Relaxed structures: Y3Cu2Ga9

One point defect at a time was put into Y3Cu2Ga9: Cu vacancy; Ga vacancy (6-fold site). The perfect cell has 28 atoms. Its lattice was held, and the atoms relaxed.

Y3Cu2Ga9 (C2/m), relaxed in PBEsol:
{"group": "C2/m", "cell": {"a": 12.704, "b": 9.815, "c": 4.129, "beta": 108.95}, "sites": [["Cu", "4h", 0, 0.2811, 0.5], ["Ga", "2b", 0, 0.5, 0], ["Ga", "8j", 0.1307, 0.2779, 0.1308], ["Ga", "8j", 0.1618, 0.128, 0.6621], ["Y", "2a", 0, 0, 0], ["Y", "4i", 0.1811, 0.5, 0.6808]]}

A neutral Cu vacancy in Y3Cu2Ga9 (C2/m), 28-atom cell, relaxed in PBEsol:
27
Lattice="2.0657 4.9077 -6.0083 2.0657 -4.9077 -6.0083 -8.2588 0 0.0014" pbc="T T T"
Ga -2.068 -1.396 -10.258
Ga 2.079 -1.202 -10.053
Ga -2.063 1.167 -10.1
Ga 2.06 1.322 -10.063
Y -0.014 0.008 -8.205
Y -4.118 0.082 -8.169
Ga -2.111 -2.182 -7.674
Ga 2.113 -2.189 -7.624
Ga -2.036 2.174 -7.531
Ga 2.033 2.181 -7.51
Y -2.025 -4.869 -6.012
Y 2.027 -4.869 -6.004
Cu -4.128 -2.155 -6.007
Cu 0.001 -2.047 -6.008
Ga -2.051 -0.096 -6.006
Ga 2.053 -0.096 -6.009
Cu 0.001 2.237 -6.008
Ga -6.221 2.174 -4.483
Ga -2.031 2.181 -4.506
Ga -2.111 -2.189 -4.392
Ga -6.146 -2.182 -4.341
Y 0.016 0.008 -3.811
Y -4.138 0.082 -3.845
Ga -2.077 -1.202 -1.963
Ga -2.058 1.322 -1.953
Ga -6.194 1.167 -1.914
Ga -6.189 -1.396 -1.756

A neutral Cu vacancy in Y3Cu2Ga9 (C2/m), 28-atom cell, relaxed in r2SCAN:
27
Lattice="2.0833 4.9253 -6.0702 2.0833 -4.9253 -6.0702 -8.3261 0 0.0025" pbc="T T T"
Ga -2.085 -1.398 -10.312
Ga -2.077 1.176 -10.201
Ga 2.075 1.325 -10.16
Ga 2.099 -1.207 -10.146
Y -0.013 0.022 -8.271
Y -4.151 0.098 -8.245
Ga -2.124 -2.205 -7.75
Ga 2.131 -2.206 -7.718
Ga -2.054 2.189 -7.578
Ga 2.053 2.199 -7.572
Y -2.042 -4.888 -6.071
Y 2.046 -4.888 -6.068
Cu -4.161 -2.163 -6.068
Cu 0.002 -2.071 -6.07
Ga -2.079 -0.136 -6.065
Ga 2.083 -0.136 -6.074
Cu 0.002 2.29 -6.07
Ga -6.268 2.189 -4.559
Ga -2.049 2.199 -4.568
Ga -6.198 -2.205 -4.386
Ga -2.127 -2.206 -4.421
Y 0.017 0.022 -3.868
Y -4.172 0.098 -3.892
Ga -2.096 -1.207 -1.993
Ga -2.072 1.325 -1.979
Ga -6.245 1.176 -1.936
Ga -6.237 -1.398 -1.824

A neutral Ga vacancy (6-fold site) in Y3Cu2Ga9 (C2/m), 28-atom cell, relaxed in PBEsol:
27
Lattice="2.0657 4.9077 -6.0083 2.0657 -4.9077 -6.0083 -8.2588 0 0.0014" pbc="T T T"
Ga -2.047 -1.072 -10.118
Ga 2.042 -1.102 -10.061
Ga 1.736 1.504 -10.068
Ga -1.65 1.595 -10.031
Y -4.119 0.07 -8.209
Y -0.013 0.011 -8.114
Ga -2.064 -2.268 -7.799
Ga 2.06 -2.16 -7.64
Ga 2.041 2.239 -7.555
Ga -2.061 1.991 -7.308
Cu -4.172 -2.093 -6.072
Cu 0.036 -2.132 -6.062
Y -2.054 -4.877 -6.033
Y 2.049 -4.868 -6.002
Ga -6.167 -0.045 -5.998
Cu -4.184 2.234 -5.961
Cu 0.035 2.31 -5.974
Ga -2.071 -0.723 -5.762
Ga -2.055 2.152 -4.494
Ga -6.168 -2.317 -4.379
Ga -6.212 2.216 -4.431
Y -4.148 0.013 -3.837
Y 0.014 -0.045 -3.847
Ga -2.149 -1.384 -2.127
Ga -6.137 -1.304 -1.963
Ga -6.233 1.227 -1.959
Ga -2.03 1.193 -1.97
